Crystal record: SnHfSi2O7 (C2)

The starting structure is a calculated one from the Open Quantum Materials Database.

How was it computed?
The geometry is from r2SCAN (our DFT code, 500 eV cutoff) under symmetry constraints. Values from PBEsol (our DFT code) and the machine-learned potential SevenNet-l3i5 follow a separate relaxation.

Computing times, on virtual CPUs of a shared AMD EPYC server
Method | k-points | One run
r2SCAN (our DFT code) | 5×5×6 | 80 s on 1 CPU
r2SCAN (VASP) | 5×5×6 | not given
PBEsol (our DFT code) | 5×5×6 | 52 s on 1 CPU
rSCAN (VASP) | 5×5×6 | not given
TASK (VASP) | 5×5×6 | not given
HSE06 (our DFT code) | 2×2×3 | 46 s on 1 CPU
r2SCAN0 (our DFT code) | 2×2×3 | 67 s on 1 CPU
SevenNet-l3i5 | n/a | under 1 s on 1 CPU
One run is the wall time to compute the 11-atom cell from scratch, at fixed geometry with those k-points, plus any analysis of its bands, orbitals and charges, which differs between methods. Semilocal runs correct the energies, forces and stresses of HSE06 (our DFT code) and r2SCAN0 (our DFT code) for a coarse k-mesh, and a single run's time leaves them out.

Where are the atoms?
The crystal is monoclinic (C2). Its primitive cell in extended XYZ format, in Å:
11
Lattice="3.5065 -4.3337 0.0065 3.5065 4.3337 0.0065 -0.8566 0 4.5813" pbc="T T T"
O 3.078 1.088 2.297
O 4.244 -2.675 1.214
O 1.912 -2.675 3.38
O 1.063 -1.393 1.093
O 5.093 -1.393 3.501
O 0.811 0.377 3.473
O 5.346 0.377 1.121
Si 4.621 1.56 1.97
Si 1.536 1.56 2.625
Sn 3.507 -0.937 0.006
Hf 3.507 4.323 0.006

Hf has 6 O at 2.04 to 2.19 Å; Si has 4 O at 1.63 to 1.65 Å; Sn has 6 O at 2.24 to 2.71 Å.

What does the calculation predict?
Property | r2SCAN | PBEsol | SevenNet-l3i5
Formation energy (eV/atom) | −2.865 | −2.719 | −2.677
Bulk modulus (GPa) | n/a | 122 | 122
Shear modulus (GPa) | n/a | 62 | 54

What is known of its stability?
At 0 K, PBEsol finds no imaginary vibration at the zone centre.